Relaxed structures: Zr4Co7Si6

In Zr4Co7Si6, one Co atom in 14 (6-fold site) was replaced by Cu or Pt. All runs used one cell of 34 atoms, in which the atoms and the lattice relaxed.

Zr4Co7Si6 (Im-3m), relaxed in SCAN (VASP):
{"group": "Im-3m", "cell": {"a": 7.67}, "sites": [["Co", "2a", 0, 0, 0], ["Co", "12d", 0, 0.25, 0.5], ["Si", "12e", 0, 0, 0.3269], ["Zr", "8c", 0.25, 0.25, 0.25]]}

Cu substituting for Co (6-fold site) in Zr4Co7Si6 (Im-3m), 1 in 14, relaxed in PBEsol (VASP):
{"group": "Pm-3m", "cell": {"a": 7.691}, "sites": [["Co", "1b", 0.5, 0.5, 0.5], ["Co", "12h", 0, 0.2504, 0.5], ["Cu", "1a", 0, 0, 0], ["Si", "6e", 0, 0, 0.3337], ["Si", "6f", 0.1747, 0.5, 0.5], ["Zr", "8g", 0.2502, 0.2502, 0.2502]]}

Pt substituting for Co (6-fold site) in Zr4Co7Si6 (Im-3m), 1 in 14, relaxed in PBEsol (VASP):
{"group": "Pm-3m", "cell": {"a": 7.689}, "sites": [["Co", "1b", 0.5, 0.5, 0.5], ["Co", "12h", 0, 0.2514, 0.5], ["Pt", "1a", 0, 0, 0], ["Si", "6e", 0, 0, 0.3331], ["Si", "6f", 0.1755, 0.5, 0.5], ["Zr", "8g", 0.251, 0.251, 0.251]]}

Pt substituting for Co (6-fold site) in Zr4Co7Si6 (Im-3m), 1 in 14, relaxed in SCAN (VASP):
{"group": "Pm-3m", "cell": {"a": 7.696}, "sites": [["Co", "1b", 0.5, 0.5, 0.5], ["Co", "12h", 0, 0.2511, 0.5], ["Pt", "1a", 0, 0, 0], ["Si", "6e", 0, 0, 0.333], ["Si", "6f", 0.173, 0.5, 0.5], ["Zr", "8g", 0.2515, 0.2515, 0.2515]]}
